Relaxed structures: LaI

In LaI, every I atom was replaced by H, S or Te. Each began in the structure of LaI, and the atoms and the lattice relaxed within its symmetry.

LaI (P63/mmc), relaxed in PBEsol (our DFT code):
{"group": "P6_3/mmc", "cell": {"a": 3.912, "c": 9.445}, "sites": [["I", "2c", "1/3", "2/3", 0.25], ["La", "2a", 0, 0, 0]]}

LaI (P63/mmc), relaxed in LDA (VASP):
{"group": "P6_3/mmc", "cell": {"a": 3.885, "c": 9.352}, "sites": [["I", "2c", "1/3", "2/3", 0.25], ["La", "2a", 0, 0, 0]]}

LaH (P63/mmc), relaxed in PBEsol (our DFT code):
{"group": "P6_3/mmc", "cell": {"a": 3.452, "c": 6.672}, "sites": [["H", "2c", "1/3", "2/3", 0.25], ["La", "2a", 0, 0, 0]]}

LaH (P63/mmc), relaxed in LDA (GPAW):
{"group": "P6_3/mmc", "cell": {"a": 3.418, "c": 6.604}, "sites": [["H", "2c", "1/3", "2/3", 0.25], ["La", "2a", 0, 0, 0]]}

LaH (P63/mmc), relaxed in r2SCAN (our DFT code):
{"group": "P6_3/mmc", "cell": {"a": 3.51, "c": 6.831}, "sites": [["H", "2c", "1/3", "2/3", 0.25], ["La", "2a", 0, 0, 0]]}

LaS (P63/mmc), relaxed in PBEsol (our DFT code):
{"group": "P6_3/mmc", "cell": {"a": 3.985, "c": 7.304}, "sites": [["La", "2a", 0, 0, 0], ["S", "2c", "1/3", "2/3", 0.25]]}

LaS (P63/mmc), relaxed in LDA (VASP):
{"group": "P6_3/mmc", "cell": {"a": 3.957, "c": 7.269}, "sites": [["La", "2a", 0, 0, 0], ["S", "2c", "1/3", "2/3", 0.25]]}

LaS (P63/mmc), relaxed in r2SCAN (our DFT code):
{"group": "P6_3/mmc", "cell": {"a": 4.06, "c": 7.36}, "sites": [["La", "2a", 0, 0, 0], ["S", "2c", "1/3", "2/3", 0.25]]}

LaTe (P63/mmc), relaxed in PBEsol (our DFT code):
{"group": "P6_3/mmc", "cell": {"a": 4.388, "c": 7.994}, "sites": [["La", "2a", 0, 0, 0], ["Te", "2c", "1/3", "2/3", 0.25]]}

LaTe (P63/mmc), relaxed in LDA (VASP):
{"group": "P6_3/mmc", "cell": {"a": 4.362, "c": 7.936}, "sites": [["La", "2a", 0, 0, 0], ["Te", "2c", "1/3", "2/3", 0.25]]}
